Relaxed structures: SiC

One point defect at a time was put into SiC: C vacancy (site 2 of 3); C-on-Si antisite (site 1 of 3); C-on-Si antisite (site 3 of 3). The perfect cell has 48 atoms. Its lattice was held, and the atoms relaxed.

A neutral C vacancy (site 2 of 3) in SiC (P63mc), 48-atom cell, relaxed in PBEsol (VASP):
{"group": "P3m1", "cell": {"a": 6.161, "c": 15.115}, "sites": [["C", "1a", 0, 0, 0.0414], ["C", "1b", "1/3", "2/3", 0.3745], ["C", "1b", "1/3", "2/3", 0.8742], ["C", "1c", "2/3", "1/3", 0.2079], ["C", "1c", "2/3", "1/3", 0.5421], ["C", "3d", 0, 0.5, 0.0409], ["C", "3d", 0.1663, 0.3327, 0.5423], ["C", "3d", 0.1666, 0.3331, 0.2079], ["C", "3d", 0.3324, 0.1662, 0.8732], ["C", "3d", 0.3333, 0.1666, 0.3748], ["C", "3d", 0.5019, 0.0039, 0.7094], ["Si", "1a", 0, 0, 0.1664], ["Si", "1a", 0, 0, 0.8266], ["Si", "1b", "1/3", "2/3", 0.5003], ["Si", "1b", "1/3", "2/3", 0.9998], ["Si", "1c", "2/3", "1/3", 0.333], ["Si", "1c", "2/3", "1/3", 0.6667], ["Si", "3d", 0.0003, 0.5002, 0.1661], ["Si", "3d", 0.1667, 0.3334, 0.3329], ["Si", "3d", 0.1711, 0.3423, 0.6674], ["Si", "3d", 0.3324, 0.1662, 0.999], ["Si", "3d", 0.3335, 0.1668, 0.5001], ["Si", "3d", 0.5003, 0.0007, 0.8338]]}

A neutral C-on-Si antisite (site 1 of 3) in SiC (P63mc), 48-atom cell, relaxed in PBEsol (VASP):
{"group": "P3m1", "cell": {"a": 6.161, "c": 15.115}, "sites": [["C", "1a", 0, 0, 0.0423], ["C", "1a", 0, 0, 0.7231], ["C", "1a", 0, 0, 0.8312], ["C", "1b", "1/3", "2/3", 0.3767], ["C", "1b", "1/3", "2/3", 0.8733], ["C", "1c", "2/3", "1/3", 0.2072], ["C", "1c", "2/3", "1/3", 0.5418], ["C", "3d", 0.1649, 0.3298, 0.5443], ["C", "3d", 0.1672, 0.3345, 0.2074], ["C", "3d", 0.3019, 0.151, 0.8696], ["C", "3d", 0.3331, 0.1666, 0.3747], ["C", "3d", 0.5002, 0.0004, 0.708], ["C", "3d", 0.5008, 0.0015, 0.0385], ["Si", "1a", 0, 0, 0.1667], ["Si", "1b", "1/3", "2/3", 0.5034], ["Si", "1b", "1/3", "2/3", 0.998], ["Si", "1c", "2/3", "1/3", 0.3329], ["Si", "1c", "2/3", "1/3", 0.6667], ["Si", "3d", 0.003, 0.5015, 0.832], ["Si", "3d", 0.1648, 0.3296, 0.6705], ["Si", "3d", 0.1671, 0.3342, 0.3332], ["Si", "3d", 0.3271, 0.1636, 0.9967], ["Si", "3d", 0.3329, 0.1665, 0.5006], ["Si", "3d", 0.5004, 0.0007, 0.1648]]}

A neutral C-on-Si antisite (site 3 of 3) in SiC (P63mc), 48-atom cell, relaxed in PBEsol (VASP):
{"group": "P3m1", "cell": {"a": 6.161, "c": 15.115}, "sites": [["C", "1a", 0, 0, 0.389], ["C", "1a", 0, 0, 0.4983], ["C", "1a", 0, 0, 0.8743], ["C", "1b", "1/3", "2/3", 0.2079], ["C", "1b", "1/3", "2/3", 0.542], ["C", "1c", "2/3", "1/3", 0.0437], ["C", "1c", "2/3", "1/3", 0.7006], ["C", "3d", 0.0015, 0.5008, 0.3744], ["C", "3d", 0.1665, 0.333, 0.7076], ["C", "3d", 0.1666, 0.3331, 0.0418], ["C", "3d", 0.3017, 0.1509, 0.5365], ["C", "3d", 0.33, 0.165, 0.2109], ["C", "3d", 0.5007, 0.0014, 0.8736], ["Si", "1a", 0, 0, 0.9998], ["Si", "1b", "1/3", "2/3", 0.3325], ["Si", "1b", "1/3", "2/3", 0.6666], ["Si", "1c", "2/3", "1/3", 0.1701], ["Si", "1c", "2/3", "1/3", 0.8295], ["Si", "3d", 0.0045, 0.5023, 0.4988], ["Si", "3d", 0.1664, 0.3327, 0.8325], ["Si", "3d", 0.1664, 0.3328, 0.1674], ["Si", "3d", 0.3265, 0.1632, 0.6629], ["Si", "3d", 0.3296, 0.1648, 0.3372], ["Si", "3d", 0.5005, 0.0011, 0.9999]]}
